Relaxed structures: V4GeSe8

Films of V4GeSe8 with (001) faces were cut to different thicknesses. Each has the bulk's composition, and bare surfaces. The in-plane lattice was held at the bulk's, and all atoms relaxed.

The (001) surface of V4GeSe8 (F-43m), 5.0 Å film, spin-polarized, relaxed in PBEsol:
13
Lattice="7.0975 0 0 0 7.0975 0 0 0 15.7993" pbc="T T F"
Se 0 1.776 6.389
Se 0 5.321 6.389
Se 3.549 1.502 6.509
Se 3.549 5.596 6.509
V 1.514 0 7.042
V 5.584 0 7.042
Ge 3.549 3.549 7.9
V 0 1.514 8.758
V 0 5.584 8.758
Se 1.502 3.549 9.29
Se 5.596 3.549 9.29
Se 1.776 0 9.411
Se 5.321 0 9.411

The (001) surface of V4GeSe8 (F-43m), 10.0 Å film, spin-polarized, relaxed in PBEsol:
26
Lattice="7.0975 0 0 0 7.0975 0 0 0 20.8182" pbc="T T F"
Se 3.549 1.481 6.459
Se 0 1.809 6.519
Se 0 5.288 6.519
Se 3.549 5.617 6.459
V 1.496 0 7.043
V 5.602 0 7.043
Ge 3.549 3.549 7.771
V 0 1.481 8.943
V 0 5.616 8.943
Se 1.575 3.549 9.264
Se 5.522 3.549 9.264
Se 1.848 0 9.364
Se 5.249 0 9.364
Se 3.549 1.701 11.454
Se 3.549 5.397 11.454
Se 0 1.974 11.554
Se 0 5.124 11.554
V 2.067 3.549 11.875
V 5.03 3.549 11.875
Ge 0 0 13.047
V 3.549 2.053 13.776
V 3.549 5.044 13.776
Se 1.739 3.549 14.299
Se 5.358 3.549 14.299
Se 2.068 0 14.359
Se 5.029 0 14.359

The (001) surface of V4GeSe8 (F-43m), 15.1 Å film, spin-polarized, relaxed in PBEsol:
39
Lattice="7.0975 0 0 0 7.0975 0 0 0 25.8371" pbc="T T F"
Se 3.549 1.478 6.461
Se 0 1.805 6.516
Se 0 5.293 6.516
Se 3.549 5.62 6.461
V 1.494 0 7.051
V 5.604 0 7.051
Ge 3.549 3.549 7.756
V 0 1.483 8.941
V 0 5.615 8.941
Se 1.599 3.549 9.259
Se 5.498 3.549 9.259
Se 1.848 0 9.375
Se 5.25 0 9.375
Se 0 2.002 11.519
Se 0 5.095 11.519
Se 3.549 1.648 11.612
Se 3.549 5.449 11.612
V 2.109 3.549 11.881
V 4.988 3.549 11.881
Ge 0 0 12.919
V 3.549 2.109 13.956
V 3.549 4.988 13.956
Se 1.648 3.549 14.225
Se 5.449 3.549 14.225
Se 2.002 0 14.318
Se 5.095 0 14.318
Se 0 1.848 16.462
Se 0 5.25 16.462
Se 3.549 1.599 16.578
Se 3.549 5.498 16.578
V 1.483 0 16.896
V 5.615 0 16.896
Ge 3.549 3.549 18.081
V 0 1.494 18.786
V 0 5.604 18.786
Se 1.805 0 19.321
Se 5.293 0 19.321
Se 1.478 3.549 19.376
Se 5.62 3.549 19.376
